Relaxed structures: HgSe

In HgSe, one Hg atom in 16 was replaced by Mn, Ni or Sn. All runs used one cell of 32 atoms, in which the atoms and the lattice relaxed.

Mn substituting for Hg in HgSe (F-43m), 1 in 16, spin-polarized, relaxed in r2SCAN (our DFT code):
{"group": "I-43m", "cell": {"a": 12.325}, "sites": [["Hg", "6b", 0, 0, 0.5], ["Hg", "24g", 0.0008, 0.2484, 0.2484], ["Mn", "2a", 0, 0, 0], ["Se", "8c", 0.1191, 0.1191, 0.1191], ["Se", "24g", 0.1247, 0.3743, 0.3743]]}

Mn substituting for Hg in HgSe (F-43m), 1 in 16, spin-polarized, relaxed in PBEsol (our DFT code):
{"group": "I-43m", "cell": {"a": 12.215}, "sites": [["Hg", "6b", 0, 0, 0.5], ["Hg", "24g", 0.0009, 0.248, 0.248], ["Mn", "2a", 0, 0, 0], ["Se", "8c", 0.1176, 0.1176, 0.1176], ["Se", "24g", 0.1247, 0.3742, 0.3742]]}

Mn substituting for Hg in HgSe (F-43m), 1 in 16, spin-polarized, relaxed in r2SCAN+rVV10 (our DFT code):
{"group": "I-43m", "cell": {"a": 12.247}, "sites": [["Hg", "6b", 0, 0, 0.5], ["Hg", "24g", 0.0012, 0.2485, 0.2485], ["Mn", "2a", 0, 0, 0], ["Se", "8c", 0.119, 0.119, 0.119], ["Se", "24g", 0.1249, 0.3744, 0.3744]]}

Mn substituting for Hg in HgSe (F-43m), 1 in 16, spin-polarized, relaxed in HSE06 (our DFT code):
{"group": "I-43m", "cell": {"a": 12.325}, "sites": [["Hg", "6b", 0, 0, 0.5], ["Hg", "24g", 0.0003, 0.2487, 0.2487], ["Mn", "2a", 0, 0, 0], ["Se", "8c", 0.1208, 0.1208, 0.1208], ["Se", "24g", 0.1247, 0.3745, 0.3745]]}

Ni substituting for Hg in HgSe (F-43m), 1 in 16, spin-polarized, relaxed in r2SCAN (our DFT code):
{"group": "I-43m", "cell": {"a": 12.264}, "sites": [["Hg", "6b", 0, 0, 0.5], ["Hg", "24g", 0.0017, 0.2456, 0.2456], ["Ni", "2a", 0, 0, 0], ["Se", "8c", 0.1116, 0.1116, 0.1116], ["Se", "24g", 0.1244, 0.3733, 0.3733]]}

Ni substituting for Hg in HgSe (F-43m), 1 in 16, spin-polarized, relaxed in PBEsol (our DFT code) (doubtful):
{"group": "I-43m", "cell": {"a": 12.143}, "sites": [["Hg", "6b", 0, 0, 0.5], ["Hg", "24g", 0.0034, 0.245, 0.245], ["Ni", "2a", 0, 0, 0], ["Se", "8c", 0.1098, 0.1098, 0.1098], ["Se", "24g", 0.1251, 0.3734, 0.3734]]}

Ni substituting for Hg in HgSe (F-43m), 1 in 16, spin-polarized, relaxed in r2SCAN+rVV10 (our DFT code):
{"group": "I-43m", "cell": {"a": 12.187}, "sites": [["Hg", "6b", 0, 0, 0.5], ["Hg", "24g", 0.0024, 0.2456, 0.2456], ["Ni", "2a", 0, 0, 0], ["Se", "8c", 0.1115, 0.1115, 0.1115], ["Se", "24g", 0.1246, 0.3733, 0.3733]]}

Sn substituting for Hg in HgSe (F-43m), 1 in 16, relaxed in r2SCAN (our DFT code):
{"group": "I-43m", "cell": {"a": 12.431}, "sites": [["Hg", "6b", 0, 0, 0.5], ["Hg", "24g", 0.0017, 0.2523, 0.7477], ["Se", "8c", 0.131, 0.131, 0.131], ["Se", "24g", 0.1242, 0.1242, 0.6252], ["Sn", "2a", 0, 0, 0]]}

Sn substituting for Hg in HgSe (F-43m), 1 in 16, relaxed in PBEsol (our DFT code):
{"group": "I-43m", "cell": {"a": 12.327}, "sites": [["Hg", "6b", 0, 0, 0.5], ["Hg", "24g", 0.0025, 0.2519, 0.7481], ["Se", "8c", 0.1308, 0.1308, 0.1308], ["Se", "24g", 0.1245, 0.1245, 0.6246], ["Sn", "2a", 0, 0, 0]]}

Sn substituting for Hg in HgSe (F-43m), 1 in 16, relaxed in AM05 (VASP):
{"group": "I-43m", "cell": {"a": 12.397}, "sites": [["Hg", "6b", 0, 0, 0.5], ["Hg", "24g", 0.002, 0.252, 0.748], ["Se", "8c", 0.1305, 0.1305, 0.1305], ["Se", "24g", 0.1244, 0.1244, 0.6249], ["Sn", "2a", 0, 0, 0]]}

Sn substituting for Hg in HgSe (F-43m), 1 in 16, relaxed in r2SCAN+rVV10 (our DFT code):
{"group": "I-43m", "cell": {"a": 12.353}, "sites": [["Hg", "6b", 0, 0, 0.5], ["Hg", "24g", 0.0021, 0.2523, 0.7477], ["Se", "8c", 0.1311, 0.1311, 0.1311], ["Se", "24g", 0.1242, 0.1242, 0.625], ["Sn", "2a", 0, 0, 0]]}

Sn substituting for Hg in HgSe (F-43m), 1 in 16, relaxed in HSE06 (our DFT code):
{"group": "I-43m", "cell": {"a": 12.425}, "sites": [["Hg", "6b", 0, 0, 0.5], ["Hg", "24g", 0.0012, 0.2525, 0.7475], ["Se", "8c", 0.1317, 0.1317, 0.1317], ["Se", "24g", 0.124, 0.124, 0.6253], ["Sn", "2a", 0, 0, 0]]}
